Relaxed structures: VIn3O6

In VIn3O6, the spins of the V atoms were started parallel, alternating in sign from one plane of V to the next, or absent. Indices refer to the conventional cell of the ordered crystal (R3). On the hexagonal axes of the simpler crystal in which V and In aren't told apart, (0001) is of the type {0001} and (10-10) is of the type {10-10}. The atoms, the lattice and the sizes of the moments relaxed in each state.

VIn3O6 (R3), spins ferromagnetic, relaxed in PBEsol (VASP):
{"group": "R3", "cell": {"a": 5.416, "c": 14.205}, "sites": [["In", "3a", 0, 0, 0.1363], ["In", "3a", 0, 0, 0.6414], ["In", "3a", 0, 0, 0.8583], ["O", "9b", 0.0406, 0.7001, 0.4161], ["O", "9b", 0.054, 0.3788, 0.9218], ["V", "3a", 0, 0, 0.3502]]}

VIn3O6 (R3), spins alternating (0001) planes, relaxed in PBEsol (VASP):
{"group": "R3", "cell": {"a": 5.417, "c": 14.195}, "sites": [["In", "3a", 0, 0, 0.1364], ["In", "3a", 0, 0, 0.6414], ["In", "3a", 0, 0, 0.8585], ["O", "9b", 0.0403, 0.6995, 0.416], ["O", "9b", 0.0536, 0.379, 0.9217], ["V", "3a", 0, 0, 0.3506]]}

VIn3O6 (started in R3), spins alternating (10-10) planes, relaxed in PBEsol (VASP):
20
Lattice="5.4084 0.0144 -0.0079 0.0173 4.7266 -3.1342 0.0036 4.73 6.2736" pbc="T T T"
V 2.718 4.491 -1.58
O 1.193 5.838 -1.602
O 4.441 3.565 -1.381
O 1.673 3.547 -0.156
O 3.452 5.848 -0.219
In 0.009 2.007 -0.004
In 0.02 5.089 0.004
O 3.513 1.124 0.246
O 4.712 3.571 1.537
In 2.71 2.806 1.565
In 2.724 6.742 1.562
O 0.82 5.845 1.82
V 5.415 4.5 3.12
O 3.891 5.847 3.098
In 0.016 7.527 3.139
O 2.018 8.292 3.111
O 1.73 3.559 3.326
O 4.37 3.556 4.544
O 0.741 5.842 4.489
In 2.717 5.098 4.704

VIn3O6 (started in R3), spins alternating (10-11) planes, relaxed in PBEsol (VASP):
20
Lattice="5.4112 0.0076 -0.0017 -2.6985 4.9828 0.0117 0.0013 2.9608 8.9222" pbc="T T T"
O -0.697 3.858 0.346
In 2.711 3.156 0.612
O 1.178 1.535 1.108
V 0.013 5.249 1.57
O 1.729 4.431 2.038
O 3.44 1.982 2.424
In 0.003 1.331 2.866
O -1.033 4.797 3.205
In 2.713 3.392 3.835
O 0.804 2.62 4.352
O 2.009 5.343 4.806
In 0.007 4.632 5.074
O 3.884 3.019 5.568
V 2.719 6.733 6.03
O -0.976 5.907 6.5
O 0.735 3.459 6.886
In 2.709 2.816 7.326
O 1.673 6.281 7.665
In 0.008 4.868 8.297
O 3.51 4.104 8.812

VIn3O6 (R3), no spin, relaxed in PBEsol (VASP):
{"group": "R3", "cell": {"a": 5.457, "c": 14.014}, "sites": [["In", "3a", 0, 0, 0.1365], ["In", "3a", 0, 0, 0.3604], ["In", "3a", 0, 0, 0.867], ["O", "9b", 0.0035, 0.2794, 0.7448], ["O", "9b", 0.0494, 0.7121, 0.2512], ["V", "3a", 0, 0, 0.648]]}
